Computed properties of WNb3Mo2C3 (P3m1)

This crystal was modelled from TiNb3Mo2C3 (P3m1; itself made from Nb2C by substitution) by replacing Ti by W.

r2SCAN: meta-GGA DFT (VASP), gave the structure
PET-OMat-S: machine-learned potential, relaxed for itself

Computing times, on virtual CPUs of a shared server
Method | k-points | One run
r2SCAN (VASP) | 11×11×2 | not given
r2SCAN (GPAW) | 11×11×2 | 1.7 min on 8 CPUs
revTPSS (VASP) | 11×11×2 | not given
PET-OMat-S | n/a | under 1 s on 1 CPU
One run is the wall time to compute the 9-atom cell from scratch, at fixed geometry with those k-points, plus any analysis of its bands, orbitals and charges, which differs between methods.

The density of states is a broadened average over interpolated bands, and can be 20% or more from the value at the Fermi level itself. The formation energy's elemental references include diamond-cubic C.

Trigonal, P3m1 (No. 156), with a = 3.100 Å, c = 14.340 Å
C 1b (1/3, 2/3, 0.9993), 1b (1/3, 2/3, 0.6658), 1b (1/3, 2/3, 0.3325)
W 1a (0, 0, 0.4131)
Nb 1a (0, 0, 0.7525), 1c (2/3, 1/3, 0.5786), 1a (0, 0, 0.0864)
Mo 1c (2/3, 1/3, 0.9203), 1c (2/3, 1/3, 0.2516)

Formation energy (eV/atom): r2SCAN gives −0.378, PET-OMat-S gives −0.315
Volume per atom (Å³): r2SCAN gives 13.26, PET-OMat-S gives 13.41
Bulk modulus (GPa): PET-OMat-S gives 240
Density of states at E_F (states/eV per atom): r2SCAN gives 0.35

It has no band gap in r2SCAN, and the states at the Fermi level are mainly Nb d and Mo d.

At 0 K, PET-OMat-S finds no imaginary vibration in a supercell of 36 atoms.